Relaxed structures: Ga3N2P

In Ga3N2P, one N atom in 12 (site 3 of 4) was replaced by O, Si or As. All runs used one cell of 36 atoms, in which the atoms and the lattice relaxed.

Ga3N2P (Cm), relaxed in r2SCAN0:
{"group": "Cm", "cell": {"a": 12.643, "b": 3.382, "c": 7.981, "beta": 105.43}, "sites": [["Ga", "2a", 0.0535, 0.5, 0.0664], ["Ga", "2a", 0.1357, 0.5, 0.7294], ["Ga", "2a", 0.2354, 0, 0.465], ["Ga", "2a", 0.2753, 0, 0.0607], ["Ga", "2a", 0.3791, 0.5, 0.8033], ["Ga", "2a", 0.4198, 0.5, 0.3697], ["N", "2a", 0.1907, 0.5, 0.983], ["N", "2a", 0.249, 0.5, 0.6058], ["N", "2a", 0.3358, 0, 0.3146], ["N", "2a", 0.393, 0, 0.9354], ["P", "2a", 0.0145, 0, 0.6596], ["P", "2a", 0.0682, 0, 0.2571]]}

Ga3N2P (Cm), relaxed in HSE06:
{"group": "Cm", "cell": {"a": 12.714, "b": 3.401, "c": 8.026, "beta": 105.39}, "sites": [["Ga", "2a", 0.0533, 0.5, 0.0663], ["Ga", "2a", 0.1357, 0.5, 0.7294], ["Ga", "2a", 0.2354, 0, 0.4651], ["Ga", "2a", 0.2751, 0, 0.0608], ["Ga", "2a", 0.3791, 0.5, 0.8032], ["Ga", "2a", 0.4199, 0.5, 0.3698], ["N", "2a", 0.1906, 0.5, 0.983], ["N", "2a", 0.249, 0.5, 0.6057], ["N", "2a", 0.3359, 0, 0.3147], ["N", "2a", 0.393, 0, 0.9354], ["P", "2a", 0.0146, 0, 0.6596], ["P", "2a", 0.0683, 0, 0.2571]]}

O substituting for N (site 3 of 4) in Ga3N2P (Cm), 1 in 12, relaxed in r2SCAN:
36
Lattice="2.1604 0 -7.7677 -6.3502 -5.1344 0.0092 -6.3502 5.1344 0.0092" pbc="T T T"
N -0.299 -1.711 -7.644
N -6.649 0 -7.634
N -0.283 1.711 -7.625
N -2.979 0.007 -7.26
N -2.979 3.416 -7.26
N -2.981 -3.423 -7.243
Ga -3.091 -1.697 -6.232
Ga -9.441 -0.014 -6.223
Ga -3.096 1.711 -6.228
Ga -6.484 -0.011 -5.662
Ga -6.484 3.434 -5.662
Ga -6.492 -3.423 -5.649
P -5.104 -1.718 -5.103
P 1.246 0.006 -5.112
P -5.121 1.711 -5.11
N -1.847 -1.702 -4.709
N -8.197 -0.01 -4.7
N -1.85 1.711 -4.707
Ga -8.298 1.711 -3.658
Ga -8.329 -1.722 -3.602
Ga -1.979 0.011 -3.611
Ga -4.548 -1.62 -2.865
Ga -10.898 -0.091 -2.856
Ga -4.546 1.711 -2.863
O -3.581 -3.423 -2.428
N -3.574 0.025 -2.43
N -3.574 3.398 -2.43
P -6.657 -1.718 -1.983
P -0.307 0.006 -1.992
P -6.682 1.711 -1.991
Ga -6.882 -3.423 -0.509
Ga -6.889 -0.001 -0.523
Ga -3.368 0.008 -0.456
Ga -6.889 3.423 -0.523
Ga -9.718 -1.719 -0.447
Ga -9.724 1.711 -0.395

O substituting for N (site 3 of 4) in Ga3N2P (Cm), 1 in 12, relaxed in PBEsol:
36
Lattice="2.1559 0 -7.756 -6.3463 -5.1258 0.0066 -6.3463 5.1258 0.0066" pbc="T T T"
N -0.301 -1.707 -7.631
N -6.647 -0.001 -7.624
N -0.286 1.709 -7.612
N -2.978 0.006 -7.256
N -2.978 3.411 -7.256
N -2.979 -3.417 -7.238
Ga -3.092 -1.694 -6.23
Ga -9.439 -0.014 -6.223
Ga -3.1 1.709 -6.227
Ga -6.487 -0.012 -5.653
Ga -6.487 3.429 -5.653
Ga -6.498 -3.417 -5.64
P -5.102 -1.717 -5.098
P 1.244 0.008 -5.104
P -5.121 1.709 -5.103
N -1.854 -1.698 -4.702
N -8.201 -0.011 -4.695
N -1.859 1.709 -4.7
Ga -8.291 1.709 -3.659
Ga -8.326 -1.719 -3.604
Ga -1.979 0.011 -3.611
Ga -4.544 -1.617 -2.862
Ga -10.891 -0.091 -2.855
Ga -4.541 1.709 -2.858
O -3.576 -3.417 -2.428
N -3.569 0.025 -2.427
N -3.569 3.392 -2.427
P -6.655 -1.719 -1.986
P -0.309 0.01 -1.993
P -6.678 1.709 -1.993
Ga -6.879 -3.417 -0.501
Ga -9.707 -1.716 -0.451
Ga -6.886 -0.003 -0.521
Ga -3.361 0.008 -0.457
Ga -6.886 3.42 -0.521
Ga -9.712 1.709 -0.4

O substituting for N (site 3 of 4) in Ga3N2P (Cm), 1 in 12, relaxed in HSE06:
36
Lattice="2.1579 0 -7.7686 -6.3572 -5.1317 0.0053 -6.3572 5.1317 0.0053" pbc="T T T"
N -0.303 -1.711 -7.642
N -6.66 0.001 -7.637
N -0.29 1.711 -7.624
N -2.986 -3.421 -7.253
N -2.986 0.006 -7.268
N -2.986 3.415 -7.268
Ga -3.093 -1.697 -6.243
Ga -9.45 -0.013 -6.238
Ga -3.098 1.711 -6.239
Ga -6.509 -3.421 -5.654
Ga -6.499 -0.01 -5.667
Ga -6.499 3.432 -5.667
P -5.11 -1.718 -5.107
P 1.247 0.007 -5.113
P -5.126 1.711 -5.113
N -1.856 -1.702 -4.715
N -8.213 -0.009 -4.709
N -1.859 1.711 -4.711
Ga -8.312 1.711 -3.669
Ga -8.344 -1.72 -3.613
Ga -1.987 0.009 -3.618
Ga -4.554 -1.618 -2.866
Ga -10.911 -0.092 -2.86
Ga -4.548 1.711 -2.861
O -3.588 -3.421 -2.426
N -3.578 0.023 -2.431
N -3.578 3.398 -2.431
P -6.669 -1.718 -1.989
P -0.312 0.007 -1.994
P -6.694 1.711 -1.998
Ga -6.892 -3.421 -0.504
Ga -9.726 -1.718 -0.453
Ga -6.897 0 -0.52
Ga -3.369 0.008 -0.459
Ga -6.897 3.421 -0.52
Ga -9.731 1.711 -0.399

Si substituting for N (site 3 of 4) in Ga3N2P (Cm), 1 in 12, spin-polarized, relaxed in r2SCAN:
36
Lattice="2.1959 0 -7.9009 -6.3732 -5.1938 0.0316 -6.3732 5.1938 0.0316" pbc="T T T"
N -0.258 -1.7 -7.72
N -6.631 -0.032 -7.688
N -0.238 1.731 -7.723
N -2.974 0.015 -7.375
N -2.974 3.447 -7.375
N -3.003 -3.463 -7.237
Ga -3.08 -1.686 -6.292
Ga -9.453 -0.046 -6.26
Ga -3.076 1.731 -6.32
Ga -6.437 -0.05 -5.761
Ga -6.437 3.512 -5.761
Ga -6.468 -3.463 -5.705
P -5.091 -1.723 -5.157
P 1.282 -0.008 -5.189
P -5.117 1.731 -5.183
N -1.759 -1.659 -4.849
N -8.132 -0.073 -4.817
N -1.822 1.731 -4.782
Ga -8.195 1.731 -3.888
Ga -1.978 0.013 -3.673
Ga -8.351 -1.744 -3.641
Ga -4.658 -1.425 -2.905
Ga -11.032 -0.306 -2.873
Ga -4.563 1.731 -2.901
Si -3.63 -3.463 -2.514
N -3.58 0.114 -2.453
N -3.58 3.349 -2.453
P -6.735 -1.707 -1.963
P -0.362 -0.024 -1.994
P -6.704 1.731 -2.022
Ga -6.871 -3.463 -0.491
Ga -6.944 0.026 -0.516
Ga -6.944 3.437 -0.516
Ga -9.745 -1.749 -0.413
Ga -3.371 0.018 -0.445
Ga -9.792 1.731 -0.197

Si substituting for N (site 3 of 4) in Ga3N2P (Cm), 1 in 12, spin-polarized, relaxed in PBEsol (doubtful):
36
Lattice="2.1998 0 -7.8832 -6.3693 -5.1863 0.0357 -6.3693 5.1863 0.0357" pbc="T T T"
N -0.253 -1.699 -7.705
N -6.622 -0.03 -7.669
N -0.231 1.729 -7.7
N -2.965 0.016 -7.36
N -2.965 3.442 -7.36
N -2.992 -3.458 -7.222
Ga -3.072 -1.682 -6.28
Ga -3.073 1.729 -6.307
Ga -9.441 -0.047 -6.245
Ga -6.466 -3.458 -5.68
Ga -6.428 -0.054 -5.739
Ga -6.428 3.512 -5.739
P 1.293 -0.001 -5.169
P -5.11 1.729 -5.165
P -5.076 -1.728 -5.134
N -1.754 -1.651 -4.835
N -8.123 -0.077 -4.8
N -1.824 1.729 -4.767
Ga -8.186 1.729 -3.88
Ga -1.978 0.01 -3.669
Ga -8.347 -1.739 -3.633
Ga -4.661 -1.416 -2.879
Ga -4.557 1.729 -2.885
Ga -11.031 -0.313 -2.844
Si -3.63 -3.458 -2.529
N -3.571 0.115 -2.441
N -3.571 3.343 -2.441
P -6.738 -1.706 -1.953
P -0.369 -0.023 -1.989
P -6.701 1.729 -2.023
Ga -6.868 -3.458 -0.478
Ga -6.94 0.03 -0.507
Ga -6.94 3.428 -0.507
Ga -9.732 -1.748 -0.405
Ga -3.363 0.019 -0.441
Ga -9.784 1.729 -0.198

Si substituting for N (site 3 of 4) in Ga3N2P (Cm), 1 in 12, spin-polarized, relaxed in r2SCAN0:
36
Lattice="2.1726 0 -7.8797 -6.3253 -5.1663 0.026 -6.3253 5.1663 0.026" pbc="T T T"
N -0.266 -1.686 -7.692
N -6.591 -0.036 -7.666
N -0.242 1.722 -7.701
N -2.961 0.019 -7.364
N -2.961 3.425 -7.364
N -2.987 -3.444 -7.219
Ga -3.06 -1.672 -6.29
Ga -9.386 -0.05 -6.264
Ga -3.057 1.722 -6.311
Ga -6.396 -0.057 -5.752
Ga -6.396 3.501 -5.752
Ga -6.426 -3.444 -5.699
P 1.27 -0.007 -5.173
P -5.087 1.722 -5.171
P -5.055 -1.715 -5.147
N -1.759 -1.649 -4.842
N -8.084 -0.073 -4.816
N -1.816 1.722 -4.776
Ga -8.143 1.722 -3.921
Ga -1.965 0.019 -3.668
Ga -8.29 -1.741 -3.641
Ga -4.608 -1.41 -2.907
Ga -10.933 -0.312 -2.881
Ga -4.538 1.722 -2.895
Si -3.59 -3.444 -2.482
N -3.551 0.124 -2.443
N -3.551 3.32 -2.443
P -6.677 -1.702 -1.969
P -0.352 -0.02 -1.995
P -6.691 1.722 -2.025
Ga -6.817 -3.444 -0.491
Ga -6.897 0.021 -0.517
Ga -6.897 3.424 -0.517
Ga -9.67 -1.743 -0.42
Ga -3.345 0.021 -0.446
Ga -9.71 1.722 -0.186

Si substituting for N (site 3 of 4) in Ga3N2P (Cm), 1 in 12, spin-polarized, relaxed in HSE06:
36
Lattice="2.1818 0 -7.9251 -6.3597 -5.1947 0.024 -6.3597 5.1947 0.024" pbc="T T T"
N -0.268 -1.695 -7.737
N -6.628 -0.037 -7.713
N -0.244 1.732 -7.747
N -2.98 0.019 -7.407
N -2.98 3.444 -7.407
N -3.005 -3.463 -7.264
Ga -3.079 -1.682 -6.326
Ga -9.439 -0.05 -6.302
Ga -3.078 1.732 -6.348
Ga -6.432 -0.058 -5.789
Ga -6.432 3.521 -5.789
Ga -6.463 -3.463 -5.735
P -5.085 -1.726 -5.177
P 1.275 -0.006 -5.201
P -5.119 1.732 -5.201
N -1.77 -1.658 -4.871
N -8.13 -0.074 -4.847
N -1.829 1.732 -4.805
Ga -8.188 1.732 -3.947
Ga -8.336 -1.75 -3.666
Ga -1.976 0.018 -3.69
Ga -4.636 -1.417 -2.926
Ga -10.996 -0.315 -2.902
Ga -4.564 1.732 -2.913
Si -3.612 -3.463 -2.501
N -3.571 0.124 -2.459
N -3.571 3.339 -2.459
P -6.716 -1.71 -1.982
P -0.357 -0.021 -2.006
P -6.73 1.732 -2.038
Ga -6.851 -3.463 -0.497
Ga -6.934 0.021 -0.522
Ga -6.934 3.442 -0.522
Ga -9.722 -1.752 -0.426
Ga -3.362 0.021 -0.45
Ga -9.76 1.732 -0.193

As substituting for N (site 3 of 4) in Ga3N2P (Cm), 1 in 12, relaxed in r2SCAN:
36
Lattice="2.182 0 -7.8652 -6.421 -5.177 0.0072 -6.421 5.177 0.0072" pbc="T T T"
N -0.287 -1.712 -7.696
N -6.708 -0.014 -7.688
N -0.278 1.726 -7.715
N -3.013 0.004 -7.352
N -3.013 3.447 -7.352
N -3.036 -3.451 -7.247
Ga -3.114 -1.699 -6.274
Ga -9.535 -0.027 -6.267
Ga -3.116 1.726 -6.305
Ga -6.514 -0.039 -5.76
Ga -6.514 3.49 -5.76
Ga -6.557 -3.451 -5.72
P -5.166 -1.718 -5.2
P 1.255 -0.008 -5.207
P -5.168 1.726 -5.178
N -1.796 -1.678 -4.817
N -8.217 -0.048 -4.81
N -1.861 1.726 -4.767
Ga -8.193 1.726 -3.823
Ga -8.439 -1.723 -3.654
Ga -2.018 -0.003 -3.662
Ga -4.777 -1.421 -2.956
Ga -11.198 -0.305 -2.949
Ga -4.57 1.726 -2.901
As -3.692 -3.451 -2.522
N -3.626 0.072 -2.469
N -3.626 3.379 -2.469
P -6.822 -1.695 -1.979
P -0.401 -0.031 -1.986
P -6.682 1.726 -2.027
Ga -6.919 -3.451 -0.518
Ga -9.821 -1.73 -0.456
Ga -6.985 0.029 -0.524
Ga -3.4 0.005 -0.463
Ga -6.985 3.422 -0.524
Ga -9.821 1.726 -0.225

As substituting for N (site 3 of 4) in Ga3N2P (Cm), 1 in 12, relaxed in PBEsol:
36
Lattice="2.1782 0 -7.8549 -6.4134 -5.1684 0.0062 -6.4134 5.1684 0.0062" pbc="T T T"
N -0.289 -1.709 -7.687
N -6.702 -0.014 -7.681
N -0.275 1.723 -7.702
N -3.009 0.005 -7.348
N -3.009 3.44 -7.348
N -3.031 -3.446 -7.24
Ga -3.111 -1.694 -6.271
Ga -9.524 -0.029 -6.265
Ga -3.116 1.723 -6.301
Ga -6.509 -0.042 -5.753
Ga -6.509 3.488 -5.753
Ga -6.554 -3.446 -5.71
P -5.156 -1.718 -5.19
P 1.258 -0.005 -5.196
P -5.164 1.723 -5.168
N -1.798 -1.671 -4.811
N -8.211 -0.051 -4.805
N -1.865 1.723 -4.759
Ga -8.184 1.723 -3.83
Ga -8.429 -1.72 -3.655
Ga -2.016 -0.003 -3.661
Ga -4.776 -1.407 -2.948
Ga -11.189 -0.315 -2.941
Ga -4.564 1.723 -2.894
As -3.695 -3.446 -2.529
N -3.615 0.074 -2.464
N -3.615 3.371 -2.464
P -6.819 -1.693 -1.976
P -0.405 -0.03 -1.982
P -6.681 1.723 -2.033
Ga -6.908 -3.446 -0.51
Ga -9.802 -1.728 -0.458
Ga -6.978 0.032 -0.519
Ga -3.389 0.005 -0.464
Ga -6.978 3.414 -0.519
Ga -9.806 1.723 -0.231

As substituting for N (site 3 of 4) in Ga3N2P (Cm), 1 in 12, relaxed in r2SCAN0:
36
Lattice="2.1673 0 -7.8228 -6.389 -5.1472 0.004 -6.389 5.1472 0.004" pbc="T T T"
N -0.29 -1.701 -7.653
N -0.282 1.716 -7.673
N -6.679 -0.015 -7.649
N -3.001 0.005 -7.317
N -3.001 3.427 -7.317
N -3.023 -3.431 -7.212
Ga -3.098 1.716 -6.28
Ga -3.096 -1.688 -6.249
Ga -9.485 -0.028 -6.245
Ga -6.533 -3.431 -5.694
Ga -6.49 -0.039 -5.732
Ga -6.49 3.471 -5.732
P -5.141 -1.708 -5.175
P 1.248 -0.007 -5.179
P -5.143 1.716 -5.153
N -1.793 -1.668 -4.794
N -8.182 -0.048 -4.79
N -1.858 1.716 -4.745
Ga -8.157 1.716 -3.812
Ga -8.402 -1.713 -3.643
Ga -2.013 -0.003 -3.647
Ga -4.751 -1.41 -2.94
Ga -11.14 -0.306 -2.936
Ga -4.542 1.716 -2.884
As -3.675 -3.431 -2.508
N -3.607 0.073 -2.455
N -3.607 3.359 -2.455
P -6.791 -1.685 -1.973
P -0.402 -0.03 -1.977
P -6.652 1.716 -2.021
Ga -6.887 -3.431 -0.511
Ga -9.77 -1.72 -0.459
Ga -6.951 0.028 -0.518
Ga -3.381 0.005 -0.463
Ga -6.951 3.403 -0.518
Ga -9.77 1.716 -0.226

As substituting for N (site 3 of 4) in Ga3N2P (Cm), 1 in 12, relaxed in HSE06:
36
Lattice="2.177 0 -7.8695 -6.4243 -5.1772 0.0022 -6.4243 5.1772 0.0022" pbc="T T T"
N -0.293 -1.711 -7.699
N -6.718 -0.014 -7.697
N -0.284 1.726 -7.719
N -3.02 0.005 -7.362
N -3.02 3.447 -7.362
N -3.042 -3.451 -7.256
Ga -3.115 -1.698 -6.287
Ga -9.539 -0.028 -6.285
Ga -3.119 1.726 -6.317
Ga -6.527 -0.041 -5.77
Ga -6.527 3.492 -5.77
Ga -6.57 -3.451 -5.731
P -5.171 -1.719 -5.207
P 1.254 -0.007 -5.209
P -5.175 1.726 -5.184
N -1.804 -1.677 -4.824
N -8.228 -0.049 -4.822
N -1.87 1.726 -4.774
Ga -8.201 1.726 -3.84
Ga -8.449 -1.723 -3.668
Ga -2.024 -0.003 -3.67
Ga -4.781 -1.413 -2.959
Ga -11.205 -0.312 -2.957
Ga -4.569 1.726 -2.902
As -3.699 -3.451 -2.528
N -3.627 0.074 -2.471
N -3.627 3.378 -2.471
P -6.831 -1.695 -1.986
P -0.406 -0.031 -1.988
P -6.691 1.726 -2.037
Ga -6.921 -3.451 -0.516
Ga -9.822 -1.731 -0.464
Ga -6.989 0.029 -0.523
Ga -3.398 0.005 -0.467
Ga -6.989 3.422 -0.523
Ga -9.822 1.726 -0.233
